Relaxed structures: MgWO4

In MgWO4, every O atom was replaced by S or Se. Each began in the structure of MgWO4, and the atoms and the lattice relaxed within its symmetry.

MgWO4 (P2/c), relaxed in r2SCANh (our DFT code):
{"group": "P2/c", "cell": {"a": 4.674, "b": 5.67, "c": 4.91, "beta": 90.52}, "sites": [["Mg", "2e", 0, 0.1716, 0.75], ["O", "4g", 0.2433, 0.123, 0.0996], ["O", "4g", 0.2843, 0.3927, 0.5631], ["W", "2f", 0.5, 0.3171, 0.25]]}

MgWS4 (P2/c), relaxed in LDA (VASP):
{"group": "P2/c", "cell": {"a": 5.547, "b": 7.121, "c": 5.913, "beta": 90.16}, "sites": [["Mg", "2e", 0, 0.1756, 0.75], ["S", "4g", 0.2371, 0.1196, 0.1079], ["S", "4g", 0.2728, 0.4087, 0.5683], ["W", "2f", 0.5, 0.3246, 0.25]]}

MgWS4 (P2/c), relaxed in r2SCANh (our DFT code):
{"group": "P2/c", "cell": {"a": 5.716, "b": 7.157, "c": 5.993, "beta": 90.83}, "sites": [["Mg", "2e", 0, 0.1808, 0.75], ["S", "4g", 0.2416, 0.1232, 0.1069], ["S", "4g", 0.2802, 0.4034, 0.5652], ["W", "2f", 0.5, 0.323, 0.25]]}

MgWS4 (P2/c), relaxed in HSE06 (our DFT code):
{"group": "P2/c", "cell": {"a": 5.735, "b": 7.149, "c": 5.981, "beta": 91.17}, "sites": [["Mg", "2e", 0, 0.1859, 0.75], ["S", "4g", 0.2403, 0.1229, 0.1087], ["S", "4g", 0.2822, 0.4049, 0.5643], ["W", "2f", 0.5, 0.3224, 0.25]]}

MgWSe4 (P2/c), relaxed in LDA (VASP):
{"group": "P2/c", "cell": {"a": 5.728, "b": 7.557, "c": 6.222, "beta": 90.15}, "sites": [["Mg", "2e", 0, 0.1718, 0.75], ["Se", "4g", 0.2367, 0.1202, 0.3922], ["Se", "4g", 0.2653, 0.4125, 0.9302], ["W", "2f", 0.5, 0.3297, 0.25]]}

MgWSe4 (P2/c), relaxed in TM (VASP):
{"group": "P2/c", "cell": {"a": 5.869, "b": 7.567, "c": 6.269, "beta": 90.26}, "sites": [["Mg", "2e", 0, 0.1737, 0.75], ["Se", "4g", 0.2398, 0.1194, 0.1052], ["Se", "4g", 0.2714, 0.4089, 0.5697], ["W", "2f", 0.5, 0.3266, 0.25]]}

MgWSe4 (P2/c), relaxed in HSE06 (our DFT code):
{"group": "P2/c", "cell": {"a": 5.959, "b": 7.575, "c": 6.279, "beta": 91.07}, "sites": [["Mg", "2e", 0, 0.1829, 0.75], ["Se", "4g", 0.2385, 0.1217, 0.1087], ["Se", "4g", 0.2777, 0.4089, 0.5658], ["W", "2f", 0.5, 0.3244, 0.25]]}
